Relaxed structures: Si3N4

One point defect at a time was put into Si3N4: N vacancy (site 1 of 2); Si vacancy; O interstitial. The perfect cell has 28 atoms. Its lattice was held, and the atoms relaxed.

A neutral O interstitial in Si3N4 (P63/m), 28-atom cell, relaxed in PBE (VASP):
29
Lattice="0 0 5.8506 7.6607 0 0 -3.8304 6.6344 0" pbc="T T T"
Si 5.247 1.091 0.732
Si 2.248 1.48 0.722
N -1.026 2.154 0.737
N 3.859 2.158 0.719
Si 4.004 3.868 0.672
N 2.415 4.545 0.729
N -1.24 6.409 0.688
N 5.268 0.146 2.194
N 1.406 1.93 2.194
Si -0.198 2.659 2.194
N -0.04 4.393 2.194
N 4.785 4.385 2.194
Si 1.58 5.04 2.194
Si -1.413 5.544 2.194
O -3.218 5.868 2.194
Si 5.247 1.091 3.656
Si 2.248 1.48 3.666
N -1.026 2.154 3.651
N 3.859 2.158 3.669
Si 4.004 3.868 3.716
N 2.415 4.545 3.659
N -1.24 6.409 3.7
N 5.32 0.143 5.119
N 1.385 1.913 5.119
Si -0.206 2.63 5.119
N 0.012 4.346 5.119
N 4.858 4.445 5.119
Si 1.598 5.039 5.119
Si -1.328 5.433 5.119
